Relaxed structures: In5P3As2

Films of In5P3As2 with (11-20) faces were cut to different thicknesses. Each has the bulk's composition, and bare surfaces. Indices refer to the conventional cell of the ordered crystal (R3m). On the cubic axes of the simpler crystal in which P and As aren't told apart, (11-20) is of the type {110}. The in-plane lattice was held at the bulk's, and all atoms relaxed.

The (11-20) surface of In5P3As2 (R3m), 4.3 Å film, relaxed in PBE (Quantum ESPRESSO):
20
Lattice="17.6348 0.0001 0 -1.0365 7.3323 0 0 0 15.139" pbc="T T F"
As 11.563 0.261 6.14
As 7.395 4.55 6.132
P 4.296 1.6 6.322
P 14.692 3.211 6.328
P 0.161 6.073 6.332
In 13.88 0.966 7.224
In 9.708 5.299 7.208
In 6.565 2.292 7.258
In 16.967 3.857 7.265
In 2.433 6.721 7.277
In 17.485 0.19 7.874
In 10.227 1.633 7.931
In 2.951 3.055 7.862
In 13.361 4.632 7.915
In 6.046 5.958 7.881
P 0.68 2.407 8.807
P 3.778 5.266 8.817
P 14.174 6.877 8.811
As 7.914 0.884 9.007
As 11.044 3.928 8.999

The (11-20) surface of In5P3As2 (R3m), 6.4 Å film, relaxed in PBE (Quantum ESPRESSO):
30
Lattice="17.6348 0.0001 0 -1.0365 7.3323 0 0 0 17.278" pbc="T T F"
As 11.443 0.427 6.177
As 7.172 4.794 6.178
P 4.076 1.808 6.324
P 14.581 3.324 6.321
P -0.005 6.235 6.326
In 6.513 2.322 6.836
In 9.7 5.288 6.811
In 13.95 0.916 6.875
In 17.002 3.836 6.895
In 2.418 6.74 6.901
As 7.91 0.924 8.639
In 10.601 1.243 8.639
P 0.657 2.418 8.639
In 3.243 2.746 8.639
As 11.068 3.896 8.639
In 13.748 4.253 8.639
P 3.725 5.324 8.639
In 6.326 5.62 8.639
P 14.19 6.839 8.639
In -0.857 7.173 8.639
In 13.95 0.916 10.403
In 6.513 2.322 10.442
In 17.002 3.836 10.383
In 2.418 6.74 10.377
In 9.7 5.288 10.467
P 4.076 1.808 10.954
P 14.581 3.324 10.957
P -0.005 6.235 10.952
As 11.443 0.427 11.101
As 7.172 4.794 11.1

The (11-20) surface of In5P3As2 (R3m), 8.6 Å film, relaxed in PBE (Quantum ESPRESSO):
40
Lattice="17.6348 0.0001 0 -1.0365 7.3323 0 0 0 19.417" pbc="T T F"
As 11.46 0.421 6.109
As 7.185 4.779 6.104
P 4.063 1.799 6.324
P 14.596 3.319 6.328
P -0.001 6.223 6.333
In 6.467 2.373 6.944
In 9.658 5.343 6.907
In 13.899 0.959 7.01
In 2.376 6.775 7.048
In 16.971 3.871 7.052
In 10.49 1.356 8.432
In 6.251 5.716 8.444
In 3.183 2.816 8.531
In 13.664 4.338 8.51
In -0.932 7.247 8.517
As 7.847 0.982 8.705
P 0.622 2.457 8.734
As 11.014 3.962 8.705
P 3.693 5.363 8.711
P 14.142 6.891 8.717
As 11.532 0.295 10.713
P 4.211 1.697 10.706
P 14.66 3.225 10.7
As 7.328 4.648 10.712
P 0.103 6.123 10.683
In 14.182 0.672 10.907
In -0.414 3.581 10.9
In 2.665 6.482 10.886
In 6.77 2.05 10.973
In 9.972 5.022 10.985
In 17.49 0.204 12.365
In 2.895 3.109 12.369
In 13.381 4.625 12.407
In 10.176 1.677 12.511
In 5.948 6.04 12.473
P 0.517 2.557 13.084
P 3.545 5.466 13.093
P 14.078 6.985 13.089
As 7.703 1.113 13.313
As 10.942 4.087 13.308
